Relaxed structures: Sb2SeTe2

A uniaxial stress strained Sb2SeTe2 along [1-100]. Positive strain is tensile. The atoms and the rest of the lattice relaxed, so that the only stress is the imposed one.

Sb2SeTe2 (R3m), -0.5% uniaxial strain along [1-100], relaxed in PBE+D3(BJ) (VASP):
{"group": "Cm", "cell": {"a": 7.227, "b": 4.202, "c": 10.005, "beta": 103.71}, "sites": [["Sb", "2a", 0.096, 0.5, 0.7891], ["Sb", "2a", 0.4007, 0, 0.2022], ["Se", "2a", 0.2121, 0, 0.6357], ["Te", "2a", 0.294, 0.5, 0.3818], ["Te", "2a", 0.4972, 0.5, 0.9913]]}

Sb2SeTe2 (R3m), +0.5% uniaxial strain along [1-100], relaxed in PBE+D3(BJ) (VASP):
{"group": "Cm", "cell": {"a": 7.299, "b": 4.188, "c": 9.988, "beta": 104.26}, "sites": [["Sb", "2a", 0.0966, 0.5, 0.7888], ["Sb", "2a", 0.4009, 0, 0.2026], ["Se", "2a", 0.2116, 0, 0.6352], ["Te", "2a", 0.2941, 0.5, 0.3824], ["Te", "2a", 0.4969, 0.5, 0.991]]}

Sb2SeTe2 (R3m), +1% uniaxial strain along [1-100], relaxed in PBE+D3(BJ) (VASP) (doubtful):
{"group": "Cm", "cell": {"a": 7.336, "b": 4.182, "c": 9.976, "beta": 104.55}, "sites": [["Sb", "2a", 0.0969, 0.5, 0.7886], ["Sb", "2a", 0.401, 0, 0.2027], ["Se", "2a", 0.2113, 0, 0.6351], ["Te", "2a", 0.2941, 0.5, 0.3826], ["Te", "2a", 0.4967, 0.5, 0.9909]]}

Sb2SeTe2 (R3m), +1% uniaxial strain along [1-100], other dimensions held, relaxed in PBE+D3(BJ) (VASP):
{"group": "Cm", "cell": {"a": 7.336, "b": 4.193, "c": 10.001, "beta": 104.15}, "sites": [["Sb", "2a", 0.1001, 0.5, 0.7977], ["Sb", "2a", 0.4021, 0, 0.2109], ["Se", "2a", 0.2866, 0.5, 0.3637], ["Te", "2a", 0.0032, 0, 0.0092], ["Te", "2a", 0.208, 0, 0.6185]]}
